Relaxed structures: Zr2NbCN2

In Zr2NbCN2, every Zr atom was replaced by Ti or Hf. Each began in the structure of Zr2NbCN2, and the atoms and the lattice relaxed within its symmetry.

Zr2NbCN2 (Imm2), relaxed in PBEsol (VASP):
{"group": "Imm2", "cell": {"a": 3.203, "b": 4.527, "c": 9.612}, "sites": [["C", "2b", 0, 0.5, 0.3297], ["N", "2b", 0, 0.5, 0.0011], ["N", "2b", 0, 0.5, 0.6673], ["Nb", "2a", 0, 0, 0.6733], ["Zr", "2a", 0, 0, 0.3312], ["Zr", "2a", 0, 0, 0.9973]]}

Zr2NbCN2 (Imm2), relaxed in LAK (VASP):
{"group": "Imm2", "cell": {"a": 3.258, "b": 4.597, "c": 9.79}, "sites": [["C", "2a", 0, 0, 0.3308], ["N", "2a", 0, 0, 0.6674], ["N", "2a", 0, 0, 0.9991], ["Nb", "2b", 0, 0.5, 0.6779], ["Zr", "2b", 0, 0.5, 0.3302], ["Zr", "2b", 0, 0.5, 0.9946]]}

Zr2NbCN2 (Imm2), relaxed in optB88-vdW (CP2K):
{"group": "Imm2", "cell": {"a": 3.246, "b": 4.586, "c": 9.738}, "sites": [["C", "2a", 0, 0, 0.3308], ["N", "2a", 0, 0, 0.6676], ["N", "2a", 0, 0, 0.9994], ["Nb", "2b", 0, 0.5, 0.6745], ["Zr", "2b", 0, 0.5, 0.3308], ["Zr", "2b", 0, 0.5, 0.9969]]}

Ti2NbCN2 (Imm2), relaxed in optB88-vdW (CP2K):
{"group": "Imm2", "cell": {"a": 3.074, "b": 4.334, "c": 9.26}, "sites": [["C", "2a", 0, 0, 0.3392], ["N", "2a", 0, 0, 0.6671], ["N", "2a", 0, 0, 0.9936], ["Nb", "2b", 0, 0.5, 0.6716], ["Ti", "2b", 0, 0.5, 0.3345], ["Ti", "2b", 0, 0.5, 0.9941]]}

Hf2NbCN2 (Imm2), relaxed in PBEsol (VASP):
{"group": "Imm2", "cell": {"a": 3.175, "b": 4.483, "c": 9.542}, "sites": [["C", "2b", 0, 0.5, 0.3337], ["Hf", "2a", 0, 0, 0.3309], ["Hf", "2a", 0, 0, 0.9971], ["N", "2b", 0, 0.5, 0.6673], ["N", "2b", 0, 0.5, 0.9967], ["Nb", "2a", 0, 0, 0.6742]]}

Hf2NbCN2 (Imm2), relaxed in LAK (VASP):
{"group": "Imm2", "cell": {"a": 3.217, "b": 4.54, "c": 9.704}, "sites": [["C", "2a", 0, 0, 0.3359], ["Hf", "2b", 0, 0.5, 0.3301], ["Hf", "2b", 0, 0.5, 0.995], ["N", "2a", 0, 0, 0.6671], ["N", "2a", 0, 0, 0.9942], ["Nb", "2b", 0, 0.5, 0.6776]]}

Hf2NbCN2 (Imm2), relaxed in optB88-vdW (CP2K):
{"group": "Imm2", "cell": {"a": 3.205, "b": 4.525, "c": 9.649}, "sites": [["C", "2a", 0, 0, 0.3362], ["Hf", "2b", 0, 0.5, 0.3307], ["Hf", "2b", 0, 0.5, 0.9969], ["N", "2a", 0, 0, 0.6675], ["N", "2a", 0, 0, 0.9938], ["Nb", "2b", 0, 0.5, 0.6748]]}

Ti2NbCN2 (Imm2), held on the lattice of Zr2NbCN2, relaxed in PBEsol (VASP):
{"group": "Imm2", "cell": {"a": 3.203, "b": 4.527, "c": 9.612}, "sites": [["C", "2a", 0, 0, 0.3363], ["N", "2a", 0, 0, 0.6692], ["N", "2a", 0, 0, 0.9955], ["Nb", "2b", 0, 0.5, 0.6752], ["Ti", "2b", 0, 0.5, 0.335], ["Ti", "2b", 0, 0.5, 0.9887]]}

Ti2NbCN2 (Imm2), held on the lattice of Zr2NbCN2, relaxed in optB88-vdW (CP2K):
{"group": "Imm2", "cell": {"a": 3.246, "b": 4.586, "c": 9.736}, "sites": [["C", "2b", 0, 0.5, 0.3371], ["N", "2b", 0, 0.5, 0.6698], ["N", "2b", 0, 0.5, 0.994], ["Nb", "2a", 0, 0, 0.6764], ["Ti", "2a", 0, 0, 0.3354], ["Ti", "2a", 0, 0, 0.9873]]}
